Relaxed structures: Zn2NBr

Biaxial strain was applied to Zn2NBr in the (100) plane. Positive strain is tensile. Indices refer to the conventional cell of the ordered crystal (Pnma). The atoms and the rest of the lattice relaxed, so that the only stress is the imposed one.

Zn2NBr (Pnma), -2.4% biaxial strain in the (100) plane, relaxed in PBE (VASP):
{"group": "Pnma", "cell": {"a": 6.399, "b": 6.023, "c": 7.587}, "sites": [["Br", "4c", 0.0894, 0.75, 0.6171], ["N", "4c", 0.0776, 0.75, 0.1318], ["Zn", "4a", 0, 0, 0], ["Zn", "4c", 0.1228, 0.25, 0.6744]]}

Zn2NBr (Pnma), -1.2% biaxial strain in the (100) plane, relaxed in PBE (VASP):
{"group": "Pnma", "cell": {"a": 6.337, "b": 6.097, "c": 7.68}, "sites": [["Br", "4c", 0.0873, 0.75, 0.6148], ["N", "4c", 0.0752, 0.75, 0.1295], ["Zn", "4a", 0, 0, 0], ["Zn", "4c", 0.123, 0.25, 0.6761]]}

Zn2NBr (Pnma), +1.2% biaxial strain in the (100) plane, relaxed in PBE (VASP):
{"group": "Pnma", "cell": {"a": 6.219, "b": 6.245, "c": 7.867}, "sites": [["Br", "4c", 0.084, 0.25, 0.3904], ["N", "4c", 0.0704, 0.25, 0.8746], ["Zn", "4a", 0, 0, 0], ["Zn", "4c", 0.1242, 0.75, 0.32]]}

Zn2NBr (Pnma), +2.4% biaxial strain in the (100) plane, relaxed in PBE (VASP):
{"group": "Pnma", "cell": {"a": 6.164, "b": 6.319, "c": 7.96}, "sites": [["Br", "4c", 0.0829, 0.25, 0.3932], ["N", "4c", 0.0683, 0.25, 0.8765], ["Zn", "4a", 0, 0, 0], ["Zn", "4c", 0.1248, 0.75, 0.3181]]}

Zn2NBr (Pnma), +2.4% biaxial strain in the (100) plane, other dimensions held, relaxed in PBE (VASP):
{"group": "Pnma", "cell": {"a": 6.276, "b": 6.319, "c": 7.96}, "sites": [["Br", "4c", 0.0836, 0.25, 0.3956], ["N", "4c", 0.0673, 0.25, 0.8753], ["Zn", "4a", 0, 0, 0], ["Zn", "4c", 0.1295, 0.75, 0.3166]]}
